Computed properties of MoNi3Cu2Pd2 (Pm)

MoNi3Cu2Pd2 was modelled from CoNi3Cu4 (P-4m2; itself made from PtNi3 by substitution) by replacing Co by Mo, then making a 2 + 2 superlattice of Cu and Pd (100) planes.

How was it computed?
We optimised the atoms and lattice with plane-wave r2SCAN in our DFT code, keeping the symmetry. We then ran the hybrid HSE06 (our DFT code) on the result. For comparison we relaxed it with PBEsol (our DFT code).

Computing times, on virtual CPUs of a shared AMD EPYC server
Method | k-points | One run
r2SCAN (our DFT code) | 9×5×4 | 2.4 min on 2 CPUs
r2SCAN (VASP) | 9×5×4 | not given
PBEsol (our DFT code) | 9×5×4 | 2.9 min on 1 CPU
r2SCAN+rVV10 (our DFT code) | 9×5×4 | 69 s on 2 CPUs
HSE06 (our DFT code) | 9×5×4 | 2.4 min on 12 CPUs
HISS (our DFT code) | 9×5×4 | 2.9 min on 12 CPUs
One run is the wall time to compute the 16-atom cell from scratch, at fixed geometry with those k-points, plus any analysis of its bands, orbitals and charges, which differs between methods.

The properties listed below are for a state with no moment on Ni. HSE06 tends to make a metal's bands too wide and its moments too large, so a GGA is often nearer to measurement. The density of states is a broadened average over interpolated bands, and can be 20% or more from the value at the Fermi level itself.

What does the calculation predict?
Formation energy (eV/atom): r2SCAN gives 0.109, PBEsol gives 0.062
Volume per atom (Å³): r2SCAN gives 12.48, PBEsol gives 12.31
Density of states within 0.4 eV of E_F (states/eV per atom): r2SCAN gives 0.92, HSE06 gives 0.54, PBEsol gives 0.97

It has no band gap in r2SCAN, and the states at the Fermi level are mainly Ni d and Mo d. It has none in HSE06 or HISS either.

What is known of its stability?
At 0 K, the machine-learned potential PET-OMat-S finds no imaginary vibration in a supercell of 32 atoms. In r2SCAN it is unstable against its elements.

Where are the atoms?
The crystal is monoclinic (Pm). Its primitive cell in POSCAR format:
MoNi3Cu2Pd2
1.0
3.7161 0 0
0 7.2755 -0.0123
0 -0.0129 7.3867
Mo Ni Pd Cu
2 6 4 4
Direct
0 0.493 0.9975
0 0.5038 0.5057
0 0.7556 0.2585
0 0.7429 0.7398
0.5 0.9943 0.2584
0.5 0.0029 0.7412
0.5 0.258 0.9921
0.5 0.2497 0.5079
0.5 0.7513 0.9905
0 0.0078 0.9897
0 0.2396 0.2614
0.5 0.5085 0.2573
0.5 0.764 0.5051
0 0.9933 0.5081
0 0.2426 0.7413
0.5 0.4927 0.7455